Relaxed structures: TiSiP2I2

In TiSiP2I2 at 0.5 GPa, every Ti atom was replaced by Zr or Hf. Each began in the structure of TiSiP2I2, and the atoms and the lattice relaxed at 0.5 GPa within its symmetry.

ZrSiP2I2 (Pm), at 0.5 GPa, relaxed in r2SCAN+D3(BJ) (VASP):
{"group": "Pm", "cell": {"a": 6.675, "b": 3.707, "c": 7.088, "beta": 94.08}, "sites": [["I", "1a", 0.7391, 0, 0.6187], ["I", "1b", 0.2753, 0.5, 0.8101], ["P", "1a", 0.2297, 0, 0.3143], ["P", "1b", 0.7658, 0.5, 0.1373], ["Si", "1a", 0.9532, 0, 0.1398], ["Zr", "1b", 0.0369, 0.5, 0.4797]]}

ZrSiP2I2 (Pm), at 0.5 GPa, relaxed in rev-vdW-DF2 (VASP):
{"group": "Pm", "cell": {"a": 6.425, "b": 3.668, "c": 7.029, "beta": 92.35}, "sites": [["I", "1a", 0.7258, 0, 0.6316], ["I", "1b", 0.2564, 0.5, 0.8163], ["P", "1a", 0.2526, 0, 0.3182], ["P", "1b", 0.7654, 0.5, 0.1441], ["Si", "1a", 0.9742, 0, 0.1236], ["Zr", "1b", 0.0255, 0.5, 0.4662]]}

HfSiP2I2 (Pm), at 0.5 GPa, relaxed in r2SCAN+D3(BJ) (VASP):
{"group": "Pm", "cell": {"a": 6.637, "b": 3.696, "c": 7.053, "beta": 94.09}, "sites": [["Hf", "1b", 0.0338, 0.5, 0.4758], ["I", "1a", 0.741, 0, 0.6193], ["I", "1b", 0.271, 0.5, 0.8063], ["P", "1a", 0.231, 0, 0.3198], ["P", "1b", 0.7667, 0.5, 0.1394], ["Si", "1a", 0.9565, 0, 0.1393]]}

HfSiP2I2 (Pm), at 0.5 GPa, relaxed in rev-vdW-DF2 (VASP):
{"group": "Pm", "cell": {"a": 6.399, "b": 3.651, "c": 6.985, "beta": 92.13}, "sites": [["Hf", "1b", 0.0222, 0.5, 0.4622], ["I", "1a", 0.7275, 0, 0.633], ["I", "1b", 0.252, 0.5, 0.8149], ["P", "1a", 0.2532, 0, 0.3228], ["P", "1b", 0.7665, 0.5, 0.1463], ["Si", "1a", 0.9785, 0, 0.1208]]}
